Relaxed structures: ScAl2

In ScAl2, one Sc atom in 8 was replaced by Mg or Ti. All runs used one cell of 24 atoms, in which the atoms and the lattice relaxed.

Mg substituting for Sc in ScAl2 (Fd-3m), 1 in 8, relaxed in r2SCAN (VASP):
{"group": "P-43m", "cell": {"a": 7.557}, "sites": [["Al", "4e", 0.3758, 0.3758, 0.6242], ["Al", "12i", 0.1276, 0.1276, 0.6202], ["Mg", "1a", 0, 0, 0], ["Sc", "3c", 0, 0.5, 0.5], ["Sc", "4e", 0.246, 0.246, 0.246]]}

Mg substituting for Sc in ScAl2 (Fd-3m), 1 in 8, relaxed in PBEsol (Quantum ESPRESSO):
{"group": "P-43m", "cell": {"a": 7.525}, "sites": [["Al", "4e", 0.3759, 0.3759, 0.6241], ["Al", "12i", 0.1278, 0.1278, 0.6199], ["Mg", "1a", 0, 0, 0], ["Sc", "3c", 0, 0.5, 0.5], ["Sc", "4e", 0.2461, 0.2461, 0.2461]]}

Ti substituting for Sc in ScAl2 (Fd-3m), 1 in 8, relaxed in r2SCAN (VASP):
{"group": "P-43m", "cell": {"a": 7.516}, "sites": [["Al", "4e", 0.3745, 0.3745, 0.6255], ["Al", "12i", 0.1238, 0.1238, 0.6272], ["Sc", "3c", 0, 0.5, 0.5], ["Sc", "4e", 0.2473, 0.2473, 0.2473], ["Ti", "1a", 0, 0, 0]]}

Ti substituting for Sc in ScAl2 (Fd-3m), 1 in 8, relaxed in PBEsol (Quantum ESPRESSO):
{"group": "P-43m", "cell": {"a": 7.48}, "sites": [["Al", "4e", 0.3745, 0.3745, 0.6255], ["Al", "12i", 0.1238, 0.1238, 0.6272], ["Sc", "3c", 0, 0.5, 0.5], ["Sc", "4e", 0.2473, 0.2473, 0.2473], ["Ti", "1a", 0, 0, 0]]}
